Relaxed structures: Pd7Au6Sn3

One point defect at a time was put into Pd7Au6Sn3: Au-on-Sn antisite (next to 4 Au and 8 Pd); Sn-on-Au antisite (site 3 of 3). The perfect cell has 32 atoms. Its lattice was held, and the atoms relaxed.

Pd7Au6Sn3 (P4/mmm), relaxed in r2SCAN:
{"group": "P4/mmm", "cell": {"a": 4.025, "c": 16.639}, "sites": [["Au", "1b", 0, 0, 0.5], ["Au", "1d", 0.5, 0.5, 0.5], ["Au", "4i", 0, 0.5, 0.3703], ["Pd", "1a", 0, 0, 0], ["Pd", "2g", 0, 0, 0.2441], ["Pd", "4i", 0, 0.5, 0.1199], ["Sn", "1c", 0.5, 0.5, 0], ["Sn", "2h", 0.5, 0.5, 0.2349]]}

Pd7Au6Sn3 (P4/mmm), relaxed in PBEsol:
{"group": "P4/mmm", "cell": {"a": 4.006, "c": 16.38}, "sites": [["Au", "1b", 0, 0, 0.5], ["Au", "1d", 0.5, 0.5, 0.5], ["Au", "4i", 0, 0.5, 0.3712], ["Pd", "1a", 0, 0, 0], ["Pd", "2g", 0, 0, 0.2449], ["Pd", "4i", 0, 0.5, 0.1204], ["Sn", "1c", 0.5, 0.5, 0], ["Sn", "2h", 0.5, 0.5, 0.2364]]}

A neutral Au-on-Sn antisite (next to 4 Au and 8 Pd) in Pd7Au6Sn3 (P4/mmm), 32-atom cell, relaxed in r2SCAN:
{"group": "I4mm", "cell": {"a": 5.693, "c": 33.278}, "sites": [["Au", "2a", 0, 0, 0.1208], ["Au", "2a", 0, 0, 0.2488], ["Au", "2a", 0, 0, 0.7482], ["Au", "4b", 0, 0.5, 0.2499], ["Au", "8c", 0.2494, 0.2494, 0.8145], ["Au", "8c", 0.2495, 0.2495, 0.1843], ["Pd", "4b", 0, 0.5, 0.1219], ["Pd", "4b", 0, 0.5, 0.3774], ["Pd", "4b", 0, 0.5, 0.4998], ["Pd", "8c", 0.249, 0.249, 0.4402], ["Pd", "8c", 0.249, 0.249, 0.0602], ["Sn", "2a", 0, 0, 0.0013], ["Sn", "2a", 0, 0, 0.3831], ["Sn", "2a", 0, 0, 0.5026], ["Sn", "2a", 0, 0, 0.6167], ["Sn", "2a", 0, 0, 0.8838]]}

A neutral Au-on-Sn antisite (next to 4 Au and 8 Pd) in Pd7Au6Sn3 (P4/mmm), 32-atom cell, relaxed in PBEsol:
{"group": "I4mm", "cell": {"a": 5.666, "c": 32.761}, "sites": [["Au", "2a", 0, 0, 0.1212], ["Au", "2a", 0, 0, 0.2489], ["Au", "2a", 0, 0, 0.7482], ["Au", "4b", 0, 0.5, 0.2497], ["Au", "8c", 0.2493, 0.2493, 0.1846], ["Au", "8c", 0.2495, 0.2495, 0.814], ["Pd", "4b", 0, 0.5, 0.1224], ["Pd", "4b", 0, 0.5, 0.3772], ["Pd", "4b", 0, 0.5, 0.5], ["Pd", "8c", 0.2488, 0.2488, 0.0606], ["Pd", "8c", 0.249, 0.249, 0.44], ["Sn", "2a", 0, 0, 0.0013], ["Sn", "2a", 0, 0, 0.3822], ["Sn", "2a", 0, 0, 0.5024], ["Sn", "2a", 0, 0, 0.6176], ["Sn", "2a", 0, 0, 0.8828]]}

A neutral Sn-on-Au antisite (site 3 of 3) in Pd7Au6Sn3 (P4/mmm), 32-atom cell, relaxed in r2SCAN:
32
Lattice="-4.0254 4.0254 0 -4.0254 -4.0254 0 4.0254 0 16.6388" pbc="T T T"
Pd -4.025 -2.013 1.918
Pd -4.025 2.013 1.92
Pd -6.038 0 1.953
Pd -2.013 0 1.953
Sn -1.893 -2.013 3.811
Sn -2.133 2.013 3.811
Pd -4.025 -0.172 4.034
Pd 0 0.172 4.034
Au -6.038 0 6.127
Au -2.013 0 6.127
Au -4.025 2.013 6.063
Sn -4.025 -2.013 6.32
Au -1.987 -2.013 8.312
Au -2.038 2.013 8.312
Au -4.025 0.021 8.435
Au 0 -0.021 8.435
Au 0 -2.013 10.544
Au -2.013 0 10.536
Au 2.013 0 10.536
Au 0 2.013 10.534
Pd -4.025 0.006 12.64
Pd 0 -0.006 12.64
Sn -2.02 -2.013 12.729
Sn -2.006 2.013 12.729
Pd 0 -2.013 14.647
Pd 0 2.013 14.648
Pd -2.013 0 14.654
Pd 2.013 0 14.654
Sn -1.988 -2.013 16.603
Sn 1.988 -2.013 16.603
Pd 0 0.014 16.617
Pd 0 4.011 16.617

A neutral Sn-on-Au antisite (site 3 of 3) in Pd7Au6Sn3 (P4/mmm), 32-atom cell, relaxed in PBEsol:
32
Lattice="-4.0063 4.0063 0 -4.0063 -4.0063 0 4.0063 0 16.3804" pbc="T T T"
Pd -4.006 -2.003 1.922
Pd -6.009 0 1.929
Pd -2.003 0 1.929
Pd -4.006 2.003 1.888
Sn -1.891 -2.003 3.777
Sn -2.116 2.003 3.777
Pd -4.006 -0.126 3.974
Pd 0 0.126 3.974
Au -6.009 0 6.049
Au -2.003 0 6.049
Au -4.006 2.003 6.015
Sn -4.006 -2.003 6.201
Au -1.988 -2.003 8.194
Au -2.018 2.003 8.194
Au -4.006 0.032 8.286
Au 0 -0.032 8.286
Au 0 2.003 10.338
Au 0 -2.003 10.388
Au -2.003 0 10.354
Au 2.003 0 10.354
Pd -4.006 -0.01 12.432
Pd 0 0.01 12.432
Sn -2.015 -2.003 12.512
Sn -1.991 2.003 12.512
Pd 0 -2.003 14.398
Pd -2.003 0 14.418
Pd 2.003 0 14.418
Pd 0 2.003 14.43
Sn -1.979 -2.003 16.349
Sn 1.979 -2.003 16.349
Pd -4.006 0.001 16.36
Pd 0 -0.001 16.36
